KLiGeF6 (P312)

KLiGeF6 was derived from CsLiGeF6 (P312) by replacing Cs by K.

How was it computed?
Our DFT code relaxed the cell in r2SCAN, with our DFT code's soft PAW datasets, plane waves to 500 eV, Gaussian smearing of 0.02 eV. That geometry also served for the hybrid HSE06 (our DFT code). A copy was also relaxed with PBEsol (our DFT code).

Computing times, on virtual CPUs of a shared AMD EPYC server
Method | k-points | One run
r2SCAN (our DFT code) | 6×6×4 | 28 s on 1 CPU
PBEsol (our DFT code) | 6×6×4 | 21 s on 1 CPU
r2SCAN+D3(BJ)-ATM (our DFT code) | 6×6×4 | 69 s on 1 CPU
RS-DDH (VASP) | 3×3×2 | not given
HSE06 (our DFT code) | 3×3×2 | 23 s on 1 CPU
HSE06+BSE (VASP) | 5×5×3 | not given
One run is the wall time to compute the 9-atom cell from scratch, at fixed geometry with those k-points, plus any analysis of its bands, orbitals and charges, which differs between methods. One run of RS-DDH (VASP) leaves out the run for its permittivity. The time of a method with +BSE in its name includes its semilocal bands and screening, but not the run whose gap it borrows.

Where are the atoms?
The crystal is trigonal (P312). Its primitive cell in extended XYZ format, in Å:
9
Lattice="-2.554 4.4237 0 -2.554 -4.4237 0 0 0 5.702" pbc="T T T"
Li -2.554 -1.475 2.851
F -1.076 1.581 3.883
F -3.385 2.701 3.883
F -3.201 0.142 3.883
F -4.032 1.581 1.819
F -1.723 2.701 1.819
F -1.907 0.142 1.819
Ge -2.554 1.475 2.851
K 0 0 0

K has 6 F at 2.64 Å; Li has 6 F at 2.02 Å; Ge has 6 F at 1.81 Å.

What does the calculation predict?
Band gap (eV): r2SCAN gives 7.39, HSE06 gives 8.86, PBEsol gives 6.32
Formation energy (eV/atom): r2SCAN gives −2.977, PBEsol gives −2.779
Volume per atom (Å³): r2SCAN gives 14.32, PBEsol gives 14.52
Mean static permittivity: r2SCAN gives 4.7, PBEsol gives 5.1
Bulk modulus (GPa): PBEsol gives 29
Harmonic-mean electron mass (m_e): r2SCAN gives 0.705, PBEsol gives 0.748

In r2SCAN the gap is indirect; the valence edge is mainly F p. The hybrid RS-DDH in the program VASP disagrees on the band gap, giving 12.60 eV. Excitons were added by the Bethe-Salpeter equation (HSE06+BSE, in VASP), on PBEsol bands moved rigidly to the gap of HSE06. In tests, such excitons' binding energies lay up to 35% above those of published calculations. The ions are held still. In a polar crystal their screening weakens the real binding, at times severalfold if it is well under 1 eV. The equation's k-mesh and limited bands can put its refractive index 5% off, or 10% near the absorption edge. HSE06's gap is often 1 to 3 eV too narrow in a wide-gap crystal, and about 1 eV in a thin film, which puts the excitons too low by as much, and an index up to 15% too high. In HSE06+BSE, the lowest direct exciton's binding energy is 3.29 eV, the lowest bright exciton's energy is 6.53 eV and the mean refractive index at 589 nm is 1.44. The binding energy counts from the smallest direct gap, and that exciton is dark or weak.

What is known of its stability?
At 0 K, r2SCAN finds no imaginary vibration at the zone centre.